SrCaSe4 (P4/nbm)

This crystal was derived from SrCaTe4 (P4/nbm) by replacing Te by Se.

Method
The geometry is from HSE06 (VASP, 450 eV cutoff) under symmetry constraints. Single-point runs followed with G0W0@r2SCAN (VASP). Values from r2SCAN (VASP) follow a separate relaxation.

Computing times, on virtual CPUs of a shared Intel Xeon server
Method | k-points | One run
HSE06 (VASP) | 2×2×2 | 9.3 min on 2 CPUs
r2SCAN (VASP) | 4×4×4 | 4.9 min on 1 CPU
revTPSS (VASP) | 4×4×4 | 3.2 min on 4 CPUs
TASK (VASP) | 4×4×4 | 4.4 min on 1 CPU
HSE12s (VASP) | 2×2×2 | 3.5 min on 4 CPUs
G0W0@r2SCAN (VASP) | 3×3×2 | 35 min on 16 CPUs
evGW0@PBEsol (VASP) | 3×3×2 | 30 min on 16 CPUs
One run is the wall time to compute the 12-atom cell from scratch, at fixed geometry with those k-points, plus any analysis of its bands, orbitals and charges, which differs between methods. Semilocal runs correct the energies, forces and stresses of HSE06 (VASP) for a coarse k-mesh, and a single run's time leaves them out.

The G0W0@r2SCAN k-mesh misses a band edge, which was reached by a step of 0.15 eV along the r2SCAN bands. Optical values are for the mean permittivity over polarisations, from direct transitions, broadened by 0.1 eV or more, and lack excitons, local fields and phonons. They have a k-mesh of their own (6×6×6), which can leave them a few per cent off. For G0W0@r2SCAN they come from the transitions of r2SCAN, all moved by the difference between the direct gaps, which can jump by a few tenths of an eV where that gap changes its k-point or its bands. For HSE06 they come from its own bands, often on a coarser mesh. The onset of absorption is not the band gap. In tests on known crystals, it was typically 23% too low in PBEsol and 8% too low in r2SCAN, but 9% too high with the hybrid HSE06. In tests on transparent crystals, the index at 589 nm was typically 11% too high in PBEsol and 6% too high in r2SCAN, and 3 or 4% off with the hybrid HSE06. The HSE06 k-mesh is coarse, which can put its gap about 0.1 eV off.

Structure
{"space_group": "P4/nbm (No. 125, origin choice 1)", "abc_angstrom": [6.342, 6.342, 7.797], "angles": [90, 90, 90], "sites": [["Ca", "2b", 0, 0, 0.5], ["Sr", "2a", 0, 0, 0], ["Se", "8m", 0.1329, 0.3671, 0.2619]]}

Properties
Property | Method and value
Band gap (eV) | HSE06 gives 1.43, G0W0@r2SCAN gives 1.97, r2SCAN gives 0.86
Formation energy (eV/atom) | HSE06 gives −1.458, r2SCAN gives −1.524
Volume per atom (Å³) | HSE06 gives 26.13, r2SCAN gives 26.22
Onset of strong absorption (10 per μm), in eV | HSE06 gives 3.11, G0W0@r2SCAN gives 3.57, r2SCAN gives 2.41
Reflectance at 589 nm (%) | HSE06 gives 20.6, G0W0@r2SCAN gives 19.1, r2SCAN gives 26.3
Refractive index at 589 nm | HSE06 gives 2.66, G0W0@r2SCAN gives 2.55, r2SCAN gives 3.10

In HSE06 the gap is indirect; the valence edge is mainly Se p. The self-consistent evGW0@PBEsol in the program VASP gives a band gap of 1.81 eV. LDA in the program VASP disagrees on the reflectance at 589 nm, giving 38.4%. PBEsol in the program GPAW disagrees on the reflectance at 589 nm, giving 36.0%.

Stability
At 0 K, PBEsol in the program GPAW finds a vibration that is very soft or unstable.